Relaxed structures: SnSi3CGe3

In SnSi3CGe3, every Si atom was replaced by Ti, Ta or Pb. Each began in the structure of SnSi3CGe3, and the atoms and the lattice relaxed within its symmetry.

SnSi3CGe3 (Cm), relaxed in r2SCAN (VASP):
{"group": "Cm", "cell": {"a": 7.673, "b": 7.606, "c": 6.502, "beta": 125.13}, "sites": [["C", "2a", 0.0955, 0.5, 0.7324], ["Ge", "2a", 0.1363, 0, 0.7383], ["Ge", "4b", 0.1358, 0.2702, 0.2649], ["Si", "2a", 0.0201, 0.5, 0.9679], ["Si", "4b", 0.01, 0.2896, 0.5239], ["Sn", "2a", 0.4565, 0.5, 0.9837]]}

SnTi3CGe3 (Cm), unstable to distortion according to a learned potential, relaxed in PBE (GPAW):
{"group": "Cm", "cell": {"a": 5.607, "b": 10.632, "c": 5.243, "beta": 119.9}, "sites": [["C", "2a", 0.0718, 0, 0.6811], ["Ge", "2a", 0.1592, 0.5, 0.5152], ["Ge", "4b", 0.0537, 0.275, 0.1771], ["Sn", "2a", 0.075, 0, 0.1908], ["Ti", "2a", 0.4761, 0, 0.9032], ["Ti", "4b", 0.0553, 0.2005, 0.6777]]}

SnTa3CGe3 (Cm), relaxed in PBE (GPAW):
{"group": "Cm", "cell": {"a": 6.363, "b": 8.068, "c": 5.337, "beta": 106.5}, "sites": [["C", "2a", 0.4864, 0.5, 0.9026], ["Ge", "2a", 0.0997, 0.5, 0.4602], ["Ge", "4b", 0.2595, 0.3275, 0.0456], ["Sn", "2a", 0.1618, 0, 0.3617], ["Ta", "2a", 0.3563, 0, 0.9344], ["Ta", "4b", 0.4384, 0.2932, 0.6249]]}

SnPb3CGe3 (Cm), relaxed in PBE (GPAW):
{"group": "Cm", "cell": {"a": 8.622, "b": 8.677, "c": 7.413, "beta": 125.39}, "sites": [["C", "2a", 0.1205, 0, 0.7547], ["Ge", "2a", 0.1325, 0.5, 0.7548], ["Ge", "4b", 0.1226, 0.2419, 0.2444], ["Pb", "2a", 0.4598, 0, 0.9837], ["Pb", "4b", 0.0106, 0.2191, 0.5223], ["Sn", "2a", 0.0208, 0, 0.9735]]}
